Relaxed structures: MgCdSSe

In MgCdSSe, one S atom in 8 (next to 3 Cd and 1 Mg) was replaced by Cl, As or Br. All runs used one cell of 32 atoms, in which the atoms and the lattice relaxed.

MgCdSSe (Pm), relaxed in r2SCAN:
{"group": "Pm", "cell": {"a": 5.891, "b": 4.175, "c": 8.352, "beta": 90.23}, "sites": [["Cd", "1a", 0.9902, 0, 0.9871], ["Cd", "1b", 0.5146, 0.5, 0.2466], ["Mg", "1a", 0.0103, 0, 0.5117], ["Mg", "1b", 0.4863, 0.5, 0.755], ["S", "1a", 0.2602, 0, 0.7474], ["S", "1b", 0.7405, 0.5, 0.9878], ["Se", "1a", 0.2399, 0, 0.2511], ["Se", "1b", 0.7581, 0.5, 0.5135]]}

MgCdSSe (Pm), relaxed in r2SCAN+D4:
{"group": "Pm", "cell": {"a": 5.869, "b": 4.16, "c": 8.323, "beta": 90.23}, "sites": [["Cd", "1a", 0.9902, 0, 0.9868], ["Cd", "1b", 0.5148, 0.5, 0.2467], ["Mg", "1a", 0.0103, 0, 0.5117], ["Mg", "1b", 0.4861, 0.5, 0.7549], ["S", "1a", 0.2605, 0, 0.7473], ["S", "1b", 0.7404, 0.5, 0.9876], ["Se", "1a", 0.2396, 0, 0.2512], ["Se", "1b", 0.7582, 0.5, 0.5137]]}

Cl substituting for S (next to 3 Cd and 1 Mg) in MgCdSSe (Pm), 1 in 8, relaxed in r2SCAN:
32
Lattice="5.9171 0 -8.3885 5.934 -8.4061 0.0119 -5.934 -8.4061 -0.0119" pbc="T T T"
Se 4.497 -12.634 -6.263
Cd 2.865 -10.53 -6.308
Cd 8.799 -10.485 -6.296
Se -1.437 -8.381 -6.275
Se 4.517 -8.446 -6.307
Cd 8.773 -6.305 -6.297
Se 4.517 -4.163 -6.307
Cd 3.03 -6.305 -6.107
Se 1.398 -14.711 -4.062
Mg -0.068 -12.596 -4.117
Se 1.414 -10.506 -4.085
Mg -0.07 -8.416 -4.092
Mg 5.866 -8.419 -4.105
Mg -0.07 -4.193 -4.092
Se 1.414 -2.103 -4.085
Se 1.4 -6.305 -4.047
S 4.375 -12.61 -2.118
Mg -2.898 -10.501 -2.095
Mg 3.036 -10.514 -2.083
S -1.559 -8.405 -2.13
S 4.369 -8.406 -2.149
Mg -2.847 -6.305 -2.139
S 4.369 -4.204 -2.149
Mg 3.037 -6.305 -2.032
Cd -0.067 -12.408 -0.111
S -4.357 -10.524 -0.12
S 1.577 -10.491 -0.108
Cd 5.867 -8.607 -0.099
Cd 0.084 -8.394 -0.135
Cl -4.328 -6.305 -0.146
S 1.551 -6.305 -0.093
Cd 0.084 -4.215 -0.135

Cl substituting for S (next to 3 Cd and 1 Mg) in MgCdSSe (Pm), 1 in 8, relaxed in PBEsol:
32
Lattice="5.8866 0 -8.3313 5.9012 -8.3772 0.0103 -5.9012 -8.3772 -0.0103" pbc="T T T"
Cd 2.853 -10.497 -6.271
Cd 8.754 -10.446 -6.261
Se 4.479 -8.421 -6.283
Cd 8.729 -6.283 -6.263
Se 4.479 -4.145 -6.283
Se 4.461 -12.592 -6.234
Se -1.44 -8.351 -6.245
Cd 3.024 -6.283 -6.071
Mg -0.066 -12.553 -4.098
Se 1.419 -10.47 -4.068
Mg -0.069 -8.387 -4.067
Mg 5.835 -8.39 -4.087
Mg -0.069 -4.179 -4.067
Se 1.419 -2.096 -4.068
Se 1.403 -14.66 -4.047
Se 1.406 -6.283 -4.032
S 4.358 -12.568 -2.089
Mg -2.874 -10.467 -2.07
Mg 3.027 -10.476 -2.06
S -1.544 -8.375 -2.1
S 4.357 -8.375 -2.122
Mg -2.835 -6.283 -2.103
S 4.357 -4.191 -2.122
Mg 3.026 -6.283 -2.007
Cd -0.061 -12.36 -0.107
S 1.554 -10.449 -0.097
Cd 0.086 -8.364 -0.134
Cl -4.335 -6.283 -0.12
S 1.524 -6.283 -0.082
Cd 0.086 -4.202 -0.134
S 1.554 -2.117 -0.097
Cd -0.061 -0.206 -0.107

Cl substituting for S (next to 3 Cd and 1 Mg) in MgCdSSe (Pm), 1 in 8, relaxed in r2SCAN+D4:
32
Lattice="5.8953 0 -8.3579 5.912 -8.3756 0.0118 -5.912 -8.3756 -0.0118" pbc="T T T"
Cd 2.854 -10.493 -6.283
Cd 8.766 -10.446 -6.271
Se 4.501 -8.415 -6.286
Se -1.429 -8.349 -6.252
Cd 8.738 -6.282 -6.271
Se 4.501 -4.148 -6.286
Se 4.483 -12.59 -6.24
Cd 3.012 -6.282 -6.09
Mg -0.069 -12.55 -4.103
Se 1.408 -10.468 -4.068
Mg -0.071 -8.386 -4.076
Mg 5.843 -8.389 -4.091
Mg -0.071 -4.178 -4.076
Se 1.408 -2.096 -4.068
Se 1.391 -14.657 -4.043
Se 1.394 -6.282 -4.03
S 4.356 -12.564 -2.11
Mg -2.886 -10.464 -2.087
Mg 3.026 -10.475 -2.075
S -1.556 -8.375 -2.122
S 4.351 -8.374 -2.142
Mg -2.836 -6.282 -2.13
S 4.351 -4.189 -2.142
Mg 3.027 -6.282 -2.025
Cd -0.063 -12.37 -0.113
S -4.339 -10.485 -0.12
S 1.572 -10.454 -0.108
Cd 5.849 -8.569 -0.101
Cd 0.085 -8.365 -0.136
Cl -4.312 -6.282 -0.142
S 1.546 -6.282 -0.093
Cd 0.085 -4.199 -0.136

As substituting for S (next to 3 Cd and 1 Mg) in MgCdSSe (Pm), 1 in 8, relaxed in r2SCAN:
32
Lattice="5.9113 0 -8.3513 5.9272 -8.3655 0.0112 -5.9272 -8.3655 -0.0112" pbc="T T T"
Cd 8.781 -10.479 -6.293
Cd 2.854 -10.435 -6.304
Se -1.459 -8.381 -6.253
Cd 2.872 -6.274 -6.279
Cd 8.799 -6.274 -6.291
Se 4.468 -12.533 -6.242
Se 4.509 -8.372 -6.232
Se 4.509 -4.176 -6.232
Se 1.425 -14.64 -4.078
Mg -0.068 -12.545 -4.054
Se 1.431 -10.467 -4.071
Mg -0.046 -8.378 -4.099
Mg -0.046 -4.17 -4.099
Se 1.431 -2.081 -4.071
Mg 5.859 -8.368 -4.042
Se 1.426 -6.274 -4.045
Mg -2.785 -6.274 -2.154
S 4.418 -12.524 -2.117
Mg -2.904 -10.443 -2.051
S -1.509 -8.389 -2.128
S 4.345 -8.385 -2.112
S 4.345 -4.163 -2.112
Mg 3.023 -10.471 -2.039
Mg 3.045 -6.274 -2.028
As 1.535 -14.64 -0.112
Cd 0.031 -12.538 -0.111
S 1.523 -10.439 -0.094
Cd 0.053 -8.353 -0.093
Cd 5.958 -8.376 -0.1
S 1.536 -6.274 -0.092
Cd 0.053 -4.195 -0.093
S 1.523 -2.109 -0.094

As substituting for S (next to 3 Cd and 1 Mg) in MgCdSSe (Pm), 1 in 8, relaxed in PBEsol:
32
Lattice="5.8866 0 -8.2928 5.8979 -8.3317 0.0079 -5.8979 -8.3317 -0.0079" pbc="T T T"
Cd 2.846 -10.396 -6.265
Cd 8.744 -10.433 -6.257
Cd 8.76 -6.249 -6.253
Se 4.438 -12.484 -6.215
Se -1.46 -8.345 -6.223
Se 4.474 -8.338 -6.202
Cd 2.862 -6.249 -6.244
Se 4.474 -4.159 -6.202
Se 1.429 -14.58 -4.056
Se 1.437 -10.428 -4.053
Mg -0.04 -8.344 -4.077
Mg -0.04 -4.154 -4.077
Se 1.437 -2.07 -4.053
Mg -0.068 -12.495 -4.025
Mg 5.83 -8.334 -4.017
Se 1.436 -6.249 -4.024
S 4.41 -12.472 -2.092
S -1.488 -8.357 -2.1
S 4.328 -8.354 -2.085
Mg -2.757 -6.249 -2.129
S 4.328 -4.143 -2.085
Mg -2.888 -10.396 -2.021
Mg 3.01 -10.434 -2.013
Mg 3.037 -6.249 -1.999
As 1.512 -14.58 -0.115
Cd 0.035 -12.483 -0.111
S 1.498 -10.396 -0.081
Cd 0.057 -8.319 -0.087
Cd 5.933 -8.346 -0.103
S 1.511 -6.249 -0.08
Cd 0.057 -4.179 -0.087
S 1.498 -2.101 -0.081

As substituting for S (next to 3 Cd and 1 Mg) in MgCdSSe (Pm), 1 in 8, relaxed in r2SCAN+D4:
32
Lattice="5.8903 0 -8.3185 5.9073 -8.3328 0.012 -5.9073 -8.3328 -0.012" pbc="T T T"
Cd 2.841 -10.393 -6.279
Cd 8.749 -10.439 -6.267
Cd 2.864 -6.25 -6.256
Cd 8.767 -6.25 -6.265
Se 4.453 -12.483 -6.217
Se -1.455 -8.349 -6.229
Se 4.497 -8.34 -6.206
Se 4.497 -4.159 -6.206
Se 1.42 -14.582 -4.058
Se 1.426 -10.427 -4.054
Mg -0.045 -8.345 -4.084
Mg -0.045 -4.154 -4.084
Se 1.426 -2.073 -4.054
Mg -0.068 -12.496 -4.036
Mg 5.839 -8.336 -4.024
Se 1.422 -6.25 -4.029
S 4.402 -12.475 -2.109
S -1.505 -8.357 -2.121
S 4.327 -8.353 -2.104
Mg -2.773 -6.25 -2.146
S 4.327 -4.146 -2.104
Mg -2.894 -10.4 -2.043
Mg 3.013 -10.432 -2.031
Mg 3.035 -6.25 -2.021
As 1.531 -14.582 -0.113
Cd 0.028 -12.49 -0.113
S 1.518 -10.4 -0.094
Cd 0.053 -8.321 -0.095
Cd 5.935 -8.342 -0.101
S 1.531 -6.25 -0.093
Cd 0.053 -4.178 -0.095
S 1.518 -2.099 -0.094

Br substituting for S (next to 3 Cd and 1 Mg) in MgCdSSe (Pm), 1 in 8, relaxed in r2SCAN:
32
Lattice="5.9337 0 -8.4082 5.9507 -8.4258 0.012 -5.9507 -8.4258 -0.012" pbc="T T T"
Se 4.498 -12.656 -6.268
Cd 2.869 -10.548 -6.324
Cd 8.819 -10.516 -6.312
Se 4.542 -8.476 -6.315
Se -1.453 -8.409 -6.28
Cd 8.803 -6.319 -6.322
Se 4.542 -4.162 -6.315
Cd 3.093 -6.319 -6.044
Se 1.399 -14.745 -4.091
Mg -0.063 -12.622 -4.122
Se 1.422 -10.532 -4.097
Mg -0.061 -8.443 -4.109
Mg 5.888 -8.443 -4.111
Mg -0.061 -4.196 -4.109
Se 1.422 -2.106 -4.097
Se 1.399 -6.319 -4.04
S 4.372 -8.431 -2.163
Mg -2.802 -6.319 -2.227
S 4.372 -4.208 -2.163
S 4.4 -12.63 -2.134
Mg -2.91 -10.523 -2.105
Mg 3.041 -10.541 -2.093
S -1.55 -8.434 -2.146
Mg 3.046 -6.319 -2.032
Cd -0.118 -12.362 -0.108
S 1.585 -10.498 -0.111
Cd 0.082 -8.404 -0.134
Br -4.38 -6.319 -0.098
S 1.557 -6.319 -0.094
Cd 0.082 -4.235 -0.134
S 1.585 -2.14 -0.111
Cd -0.118 -0.277 -0.108

Br substituting for S (next to 3 Cd and 1 Mg) in MgCdSSe (Pm), 1 in 8, relaxed in PBEsol:
32
Lattice="5.9026 0 -8.3503 5.9165 -8.3969 0.0098 -5.9165 -8.3969 -0.0098" pbc="T T T"
Cd 2.856 -10.515 -6.286
Cd 8.773 -10.477 -6.277
Se 4.502 -8.45 -6.288
Cd 8.756 -6.298 -6.288
Se 4.502 -4.146 -6.288
Se 4.461 -12.613 -6.24
Se -1.456 -8.379 -6.249
Cd 3.079 -6.298 -6.017
Mg -0.063 -12.578 -4.101
Se 1.427 -10.498 -4.079
Mg -0.058 -8.415 -4.084
Mg 5.853 -8.414 -4.091
Se 7.318 -6.298 -4.067
Mg -0.058 -4.18 -4.084
Se 1.427 -2.098 -4.079
Se 1.405 -6.298 -4.023
Mg -2.78 -6.298 -2.201
S 4.385 -12.586 -2.105
Mg -2.886 -10.488 -2.077
Mg 3.03 -10.504 -2.068
S -1.531 -8.406 -2.115
S 4.358 -8.401 -2.134
S 4.358 -4.194 -2.134
Mg 3.035 -6.298 -2.007
Cd -0.106 -12.325 -0.105
S 1.559 -10.457 -0.099
Cd 0.084 -8.374 -0.13
Br -4.377 -6.298 -0.082
S 1.529 -6.298 -0.083
Cd 0.084 -4.222 -0.13
S 1.559 -2.138 -0.099
Cd -0.106 -0.27 -0.105

Br substituting for S (next to 3 Cd and 1 Mg) in MgCdSSe (Pm), 1 in 8, relaxed in r2SCAN+D4:
32
Lattice="5.911 0 -8.3786 5.9275 -8.3949 0.0117 -5.9275 -8.3949 -0.0117" pbc="T T T"
Cd 2.858 -10.512 -6.3
Cd 8.785 -10.476 -6.288
Se -1.444 -8.375 -6.257
Se 4.526 -8.446 -6.295
Cd 8.765 -6.296 -6.296
Se 4.526 -4.146 -6.295
Se 4.483 -12.612 -6.245
Cd 3.077 -6.296 -6.026
Se 1.391 -14.691 -4.072
Mg -0.064 -12.575 -4.11
Se 1.416 -10.494 -4.081
Mg -0.062 -8.412 -4.093
Mg 5.864 -8.412 -4.098
Mg -0.062 -4.181 -4.093
Se 1.416 -2.099 -4.081
Se 1.393 -6.296 -4.023
S 4.354 -8.399 -2.158
Mg -2.793 -6.296 -2.216
S 4.354 -4.194 -2.158
S 4.381 -12.584 -2.126
Mg -2.896 -10.485 -2.098
Mg 3.031 -10.502 -2.087
S -1.547 -8.403 -2.138
Mg 3.036 -6.296 -2.025
Cd -0.116 -12.32 -0.11
S 1.582 -10.461 -0.111
Cd 0.083 -8.374 -0.137
Br -4.366 -6.296 -0.095
S 1.552 -6.296 -0.094
Cd 0.083 -4.218 -0.137
S 1.582 -2.132 -0.111
Cd -0.116 -0.273 -0.11
